Relaxed structures: ZrTi4N5

Films of ZrTi4N5 with (001) faces were cut to different thicknesses. Each has the bulk's composition, and bare surfaces. The in-plane lattice was held at the bulk's, and all atoms relaxed.

The (001) surface of ZrTi4N5 (I4/m), 6.4 Å film, relaxed in PBEsol:
30
Lattice="6.7721 0 0 0 6.7721 0 0 0 17.297" pbc="T T F"
N 0 0 6.395
N 2.697 1.296 6.454
N 5.476 2.697 6.454
Zr 3.386 3.386 6.537
N 1.296 4.075 6.454
N 4.075 5.476 6.454
Ti 4.743 0.64 6.663
Ti 0.64 2.029 6.663
Ti 6.132 4.743 6.663
Ti 2.029 6.132 6.663
Zr 0 0 8.649
N 4.684 0.695 8.649
Ti 2.708 1.35 8.649
N 0.695 2.089 8.649
Ti 5.423 2.708 8.649
N 3.386 3.386 8.649
Ti 1.35 4.064 8.649
N 6.077 4.684 8.649
Ti 4.064 5.423 8.649
N 2.089 6.077 8.649
Ti 4.743 0.64 10.634
Ti 0.64 2.029 10.634
Ti 6.132 4.743 10.634
Ti 2.029 6.132 10.634
N 2.697 1.296 10.843
N 5.476 2.697 10.843
Zr 3.386 3.386 10.76
N 1.296 4.075 10.843
N 4.075 5.476 10.843
N 0 0 10.902
